Relaxed structures: MgZn3S2Se2

In MgZn3S2Se2, every Zn atom was replaced by Cu, Cd or Hg. Each began in the structure of MgZn3S2Se2, and the atoms and the lattice relaxed within its symmetry.

MgZn3S2Se2 (P3m1), relaxed in LDA (CP2K):
{"group": "P3m1", "cell": {"a": 3.89, "c": 12.88}, "sites": [["Mg", "1a", 0, 0, 0.2479], ["S", "1b", "1/3", "2/3", 0.8041], ["S", "1c", "2/3", "1/3", 0.5704], ["Se", "1a", 0, 0, 0.049], ["Se", "1b", "1/3", "2/3", 0.3293], ["Zn", "1b", "1/3", "2/3", 0.5173], ["Zn", "1b", "1/3", "2/3", 0.9821], ["Zn", "1c", "2/3", "1/3", 0.7499]]}

MgCu3S2Se2 (P3m1), relaxed in LDA (CP2K):
{"group": "P3m1", "cell": {"a": 3.741, "c": 12.729}, "sites": [["Cu", "1b", "1/3", "2/3", 0.5245], ["Cu", "1b", "1/3", "2/3", 0.9725], ["Cu", "1c", "2/3", "1/3", 0.751], ["Mg", "1a", 0, 0, 0.2441], ["S", "1b", "1/3", "2/3", 0.8003], ["S", "1c", "2/3", "1/3", 0.5759], ["Se", "1a", 0, 0, 0.0426], ["Se", "1b", "1/3", "2/3", 0.3391]]}

MgCd3S2Se2 (P3m1), relaxed in LDA (CP2K):
{"group": "P3m1", "cell": {"a": 4.169, "c": 13.586}, "sites": [["Cd", "1b", "1/3", "2/3", 0.5066], ["Cd", "1b", "1/3", "2/3", 0.9925], ["Cd", "1c", "2/3", "1/3", 0.7498], ["Mg", "1a", 0, 0, 0.2523], ["S", "1b", "1/3", "2/3", 0.8075], ["S", "1c", "2/3", "1/3", 0.5644], ["Se", "1a", 0, 0, 0.0629], ["Se", "1b", "1/3", "2/3", 0.3138]]}

MgHg3S2Se2 (P3m1), relaxed in LDA (CP2K):
{"group": "P3m1", "cell": {"a": 4.19, "c": 13.634}, "sites": [["Hg", "1b", "1/3", "2/3", 0.5064], ["Hg", "1b", "1/3", "2/3", 0.9924], ["Hg", "1c", "2/3", "1/3", 0.7508], ["Mg", "1a", 0, 0, 0.2525], ["S", "1b", "1/3", "2/3", 0.8079], ["S", "1c", "2/3", "1/3", 0.5644], ["Se", "1a", 0, 0, 0.0634], ["Se", "1b", "1/3", "2/3", 0.3122]]}

MgCd3S2Se2 (P3m1), held on the lattice of MgZn3S2Se2, relaxed in PBE (VASP):
{"group": "P3m1", "cell": {"a": 3.988, "c": 13.15}, "sites": [["Cd", "1b", "1/3", "2/3", 0.5036], ["Cd", "1b", "1/3", "2/3", 0.9918], ["Cd", "1c", "2/3", "1/3", 0.7487], ["Mg", "1a", 0, 0, 0.2534], ["S", "1b", "1/3", "2/3", 0.8082], ["S", "1c", "2/3", "1/3", 0.5638], ["Se", "1a", 0, 0, 0.069], ["Se", "1b", "1/3", "2/3", 0.3115]]}

MgCd3S2Se2 (P3m1), held on the lattice of MgZn3S2Se2, relaxed in LDA (CP2K):
{"group": "P3m1", "cell": {"a": 3.89, "c": 12.879}, "sites": [["Cd", "1b", "1/3", "2/3", 0.5041], ["Cd", "1b", "1/3", "2/3", 0.9911], ["Cd", "1c", "2/3", "1/3", 0.7486], ["Mg", "1a", 0, 0, 0.2527], ["S", "1b", "1/3", "2/3", 0.8081], ["S", "1c", "2/3", "1/3", 0.5644], ["Se", "1a", 0, 0, 0.0679], ["Se", "1b", "1/3", "2/3", 0.313]]}
